Relaxed structures: InN

In InN, a fraction x of the In atoms was replaced by Nb. Every composition used one cell of 8 atoms with 4 of these sites, and the atoms and the lattice relaxed.

NbInN2 (P4/mmm), relaxed in PBEsol (VASP):
{"group": "P4/mmm", "cell": {"a": 3.141, "c": 4.744}, "sites": [["In", "1d", 0.5, 0.5, 0.5], ["N", "1b", 0, 0, 0.5], ["N", "1c", 0.5, 0.5, 0], ["Nb", "1a", 0, 0, 0]]}
